Relaxed structures: TaB2

The amount of Nb in TaB2 was varied, by putting it in place of one Ta atom in cells of 24 and 12 atoms. In each cell the atoms and the lattice relaxed.

Nb substituting for Ta in TaB2 (P6/mmm), 12.5% Nb, relaxed in r2SCAN (VASP):
{"group": "P6/mmm", "cell": {"a": 6.183, "c": 6.635}, "sites": [["B", "4h", "1/3", "2/3", 0.2502], ["B", "12o", 0.1668, 0.3336, 0.2505], ["Nb", "1a", 0, 0, 0], ["Ta", "1b", 0, 0, 0.5], ["Ta", "3f", 0, 0.5, 0], ["Ta", "3g", 0, 0.5, 0.5]]}

Nb substituting for Ta in TaB2 (P6/mmm), 12.5% Nb, relaxed in PBE (Quantum ESPRESSO):
{"group": "P6/mmm", "cell": {"a": 6.195, "c": 6.661}, "sites": [["B", "4h", "1/3", "2/3", 0.2501], ["B", "12o", 0.1668, 0.3336, 0.2505], ["Nb", "1a", 0, 0, 0], ["Ta", "1b", 0, 0, 0.5], ["Ta", "3f", 0, 0.5, 0], ["Ta", "3g", 0, 0.5, 0.5]]}

Nb substituting for Ta in TaB2 (P6/mmm), 25% Nb, relaxed in r2SCAN (VASP):
{"group": "Fmmm", "cell": {"a": 6.191, "b": 6.632, "c": 10.712}, "sites": [["B", "16j", 0.25, 0.25, 0.0834], ["B", "16m", 0, 0.2498, 0.3332], ["Nb", "4a", 0, 0, 0], ["Ta", "4b", 0, 0, 0.5], ["Ta", "8d", 0.25, 0, 0.25]]}

Nb substituting for Ta in TaB2 (P6/mmm), 25% Nb, relaxed in PBE (Quantum ESPRESSO):
{"group": "Fmmm", "cell": {"a": 6.203, "b": 6.658, "c": 10.733}, "sites": [["B", "16j", 0.25, 0.25, 0.0835], ["B", "16m", 0, 0.2497, 0.3332], ["Nb", "4a", 0, 0, 0], ["Ta", "4b", 0, 0, 0.5], ["Ta", "8d", 0.25, 0, 0.25]]}

Nb substituting for Ta in TaB2 (P6/mmm), 25% Nb, relaxed in LDA (VASP):
{"group": "Fmmm", "cell": {"a": 6.147, "b": 6.553, "c": 10.635}, "sites": [["B", "16j", 0.25, 0.25, 0.0834], ["B", "16m", 0, 0.2499, 0.3332], ["Nb", "4a", 0, 0, 0], ["Ta", "4b", 0, 0, 0.5], ["Ta", "8d", 0.25, 0, 0.25]]}
